Relaxed structures: Ti2NbCN2

Films of Ti2NbCN2 with (10-10) faces were cut to different thicknesses. Each has the bulk's composition, and bare surfaces. Indices refer to the conventional cell of the ordered crystal (P-3m1). The in-plane lattice was held at the bulk's, and all atoms relaxed.

The (10-10) surface of Ti2NbCN2 (P-3m1), 5.3 Å film, relaxed in PBE (Quantum ESPRESSO):
12
Lattice="3.0547 0 0 0 7.5624 0 0 0 17.4089" pbc="T T F"
N 0 6.445 6.559
Ti 0 2.458 6.773
Nb 1.527 7.35 7.327
C 1.527 3.663 7.359
Ti 0 4.967 8.13
N 0 1.278 8.311
N 1.527 6.285 9.098
Ti 1.527 2.596 9.279
Nb 0 0.213 10.082
C 0 3.9 10.05
Ti 1.527 5.104 10.635
N 1.527 1.117 10.85

The (10-10) surface of Ti2NbCN2 (P-3m1), 7.9 Å film, relaxed in PBE (Quantum ESPRESSO):
18
Lattice="3.0547 0 0 0 7.5624 0 0 0 20.0542" pbc="T T F"
N 0 6.449 6.569
Ti 0 2.499 6.776
C 1.527 3.689 7.348
Nb 1.527 7.374 7.292
Ti 0 4.962 8.243
N 0 1.286 8.28
N 1.527 6.264 9.084
Ti 1.527 2.528 9.248
Nb 0 0 10.027
C 0 3.781 10.027
Ti 1.527 5.035 10.806
N 1.527 1.298 10.97
Ti 0 2.601 11.811
N 0 6.276 11.774
C 1.527 3.873 12.706
Nb 1.527 0.189 12.762
Ti 0 5.063 13.278
N 0 1.114 13.485

The (10-10) surface of Ti2NbCN2 (P-3m1), 10.6 Å film, relaxed in PBE (Quantum ESPRESSO):
24
Lattice="3.0547 0 0 0 7.5624 0 0 0 22.6996" pbc="T T F"
N 0 6.428 6.554
Ti 0 2.522 6.749
C 1.527 3.709 7.344
Nb 1.527 7.361 7.267
N 0 1.293 8.242
Ti 0 4.967 8.251
N 1.527 6.273 9.088
Ti 1.527 2.538 9.222
Nb 0 0.051 9.951
C 0 3.789 10.034
N 1.527 1.278 10.945
Ti 1.527 4.998 10.912
Ti 0 2.565 11.787
N 0 6.284 11.755
C 1.527 3.774 12.665
Nb 1.527 7.511 12.748
Ti 0 5.025 13.478
N 0 1.29 13.612
Ti 1.527 2.596 14.448
N 1.527 6.269 14.457
Nb 0 0.201 15.432
C 0 3.854 15.355
Ti 1.527 5.04 15.95
N 1.527 1.134 16.145
